Relaxed structures: Ru4IrCu3Al6

The amount of Sn in Ru4IrCu3Al6 was varied, by putting it in place of one Al atom (site 2 of 6) in cells of 28 and 14 atoms. In each cell the atoms and the lattice relaxed.

Ru4IrCu3Al6 (Amm2), relaxed in PBEsol:
{"group": "Amm2", "cell": {"a": 3.003, "b": 4.12, "c": 29.52}, "sites": [["Al", "2a", 0, 0, 0.0023], ["Al", "2a", 0, 0, 0.1423], ["Al", "2a", 0, 0, 0.4311], ["Al", "2a", 0, 0, 0.5711], ["Al", "2a", 0, 0, 0.7104], ["Al", "2a", 0, 0, 0.85], ["Cu", "2b", 0.5, 0, 0.3656], ["Cu", "2b", 0.5, 0, 0.7793], ["Cu", "2b", 0.5, 0, 0.9252], ["Ir", "2a", 0, 0, 0.2934], ["Ru", "2b", 0.5, 0, 0.071], ["Ru", "2b", 0.5, 0, 0.219], ["Ru", "2b", 0.5, 0, 0.4965], ["Ru", "2b", 0.5, 0, 0.6427]]}

Sn substituting for Al (site 2 of 6) in Ru4IrCu3Al6 (Amm2), 8.33% Sn, relaxed in r2SCAN:
28
Lattice="3.0233 4.1432 0.0005 -3.0233 4.1432 0.0005 0 -2.0699 15.004" pbc="T T T"
Ru -1.513 2.07 0.026
Ru 1.513 2.07 0.026
Al 0 2.071 1.969
Sn 0 6.216 2.155
Cu -1.511 4.143 2.294
Cu 1.511 4.143 2.294
Cu -1.33 2.072 4.103
Cu 1.33 2.072 4.103
Al 0 -0.056 4.59
Al 0 4.201 4.591
Ir 0 6.216 6.184
Ir 0 2.074 6.295
Cu -1.512 4.145 6.676
Cu 1.512 4.145 6.676
Ru -1.53 2.073 8.445
Ru 1.53 2.073 8.445
Al 0 0.011 8.716
Al 0 4.135 8.716
Al 0 2.073 10.708
Ru -1.512 4.145 10.706
Ru 1.512 4.145 10.706
Al 0 6.217 10.72
Al 0 0.001 12.817
Ru -1.511 2.073 12.819
Ru 1.511 2.073 12.819
Al 0 4.145 12.815
Al 0 2.053 14.828
Al 0 6.234 14.828

Sn substituting for Al (site 2 of 6) in Ru4IrCu3Al6 (Amm2), 8.33% Sn, relaxed in PBEsol:
28
Lattice="3.0089 4.1405 0.0001 -3.0089 4.1405 0.0001 0 -2.07 14.9827" pbc="T T T"
Ru -1.502 6.211 0.009
Ru 1.502 6.211 0.009
Al 0 2.071 1.962
Sn 0 6.209 2.144
Cu -1.506 4.14 2.308
Cu 1.506 4.14 2.308
Cu -1.325 2.069 4.096
Cu 1.325 2.069 4.096
Al 0 -0.057 4.592
Al 0 4.196 4.593
Ir 0 6.21 6.179
Ir 0 2.071 6.286
Cu -1.506 4.141 6.674
Cu 1.506 4.141 6.674
Ru -1.523 2.07 8.435
Ru 1.523 2.07 8.435
Al 0 0.011 8.693
Al 0 4.13 8.692
Al 0 2.071 10.684
Ru -1.505 4.142 10.692
Ru 1.505 4.142 10.692
Al 0 6.212 10.696
Al 0 0 12.797
Ru -1.504 2.071 12.794
Ru 1.504 2.071 12.794
Al 0 4.141 12.795
Al 0 2.053 14.816
Al 0 6.229 14.815

Sn substituting for Al (site 2 of 6) in Ru4IrCu3Al6 (Amm2), 16.7% Sn, relaxed in r2SCAN:
14
Lattice="-2.9875 0 0 0 4.1372 0 0 -2.0686 -15.8066" pbc="T T T"
Sn 0 0 -13.81
Cu -1.494 2.069 -12.826
Cu -1.494 0 -11.352
Al 0 2.069 -10.696
Ir 0 0 -9.129
Cu -1.494 2.069 -8.614
Ru -1.494 0 -6.904
Al 0 2.069 -6.586
Al 0 0 -4.62
Ru -1.494 2.069 -4.594
Ru -1.494 0 -2.508
Al 0 2.069 -2.461
Al 0 0 -0.498
Ru -1.494 2.069 -0.24

Sn substituting for Al (site 2 of 6) in Ru4IrCu3Al6 (Amm2), 16.7% Sn, relaxed in PBEsol:
14
Lattice="-2.9784 0 0 0 4.1359 0 0 -2.0679 -15.688" pbc="T T T"
Sn 0 0 -13.695
Cu -1.489 2.068 -12.77
Cu -1.489 0 -11.282
Al 0 2.068 -10.64
Ir 0 0 -9.07
Cu -1.489 2.068 -8.561
Ru -1.489 0 -6.853
Al 0 2.068 -6.55
Al 0 0 -4.578
Ru -1.489 2.068 -4.554
Ru -1.489 0 -2.469
Al 0 2.068 -2.432
Al 0 0 -0.44
Ru -1.489 2.068 -0.234
